Computed properties of TiNbMoAl5 (P4/mmm)

The starting structure is that of Ti3Al5 (P4/mmm), with 1/3 of the Ti replaced by Nb and 1/3 of the Ti replaced by Mo in one ordered arrangement.

r2SCAN: meta-GGA DFT (our DFT code), gave the structure
HSE06: hybrid DFT (our DFT code), relaxed for itself
PBEsol: plane-wave DFT (our DFT code), relaxed for itself
PET-OMat-S: machine-learned potential, relaxed for itself

Computing times, on virtual CPUs of a shared Intel Xeon server
Method | k-points | One run
r2SCAN (our DFT code) | 10×10×5 | 66 s on 1 CPU
r2SCAN (GPAW) | 10×10×5 | not given
PBEsol (our DFT code) | 10×10×5 | 46 s on 1 CPU
r2SCAN (our DFT code, second run) | 10×10×5 | 47 s on 1 CPU
HSEsol (our DFT code) | 8×8×4 | 71 s on 4 CPUs
HSE06 (our DFT code) | 8×8×4 | 1.7 min on 4 CPUs
PET-OMat-S | n/a | under 1 s on 1 CPU
PBEsol+DMFT (w2dynamics) | 10×10×6 | not given
One run is the wall time to compute the 8-atom cell from scratch, at fixed geometry with those k-points, plus any analysis of its bands, orbitals and charges, which differs between methods. DMFT's k-points and times are for primitive cells, which can have fewer atoms, and one run covers its bands and all the iterations of its loop.

HSE06 tends to make a metal's bands too wide and its moments too large, so a GGA is often nearer to measurement. The density of states is a broadened average over interpolated bands, and can be 20% or more from the value at the Fermi level itself.

Formation energy (eV/atom): r2SCAN gives −0.316, HSE06 gives −0.315, PBEsol gives −0.274, PET-OMat-S gives −0.249
Volume per atom (Å³): r2SCAN gives 15.76, HSE06 gives 15.69, PBEsol gives 15.60, PET-OMat-S gives 16.05
Bulk modulus (GPa): PBEsol gives 135, PET-OMat-S gives 122
Density of states at E_F (states/eV per atom): r2SCAN gives 0.54, HSE06 gives 0.36, PBEsol gives 0.64
Shear modulus (GPa): PBEsol gives 65, PET-OMat-S gives 58
Highest phonon at Γ (cm⁻¹): HSE06 gives 348, PBEsol gives 340, PET-OMat-S gives 331

It has no band gap in r2SCAN. It has none in HSEsol or HSE06 either. Dynamical mean-field theory (PBEsol+DMFT in w2dynamics; U = 3.2 eV and J = 0.53 eV on Mo d; U = 3 eV and J = 0.48 eV on Nb d; U = 3.7 eV and J = 0.57 eV on Ti d) describes the paramagnet at 600 K. Such results depend on U and J. The paramagnet is a Fermi liquid. It has a mass enhancement of 1.1 and no large unscreened d moment.

At 0 K, PBEsol finds an imaginary vibration in a supercell of 144 atoms, which may only come from too few k-points, though HSE06 finds no imaginary vibration at the zone centre.

data_TiNbMoAl5
_symmetry_space_group_name_H-M 'P4/mmm'
_symmetry_Int_Tables_number 123
_cell_length_a 3.916
_cell_length_b 3.916
_cell_length_c 8.222
_cell_angle_alpha 90
_cell_angle_beta 90
_cell_angle_gamma 90
loop_
_atom_site_label
_atom_site_fract_x
_atom_site_fract_y
_atom_site_fract_z
Al1 0 0.5 0.25
Al2 0 0 0
Ti1 0.5 0.5 0
Nb1 0 0 0.5
Mo1 0.5 0.5 0.5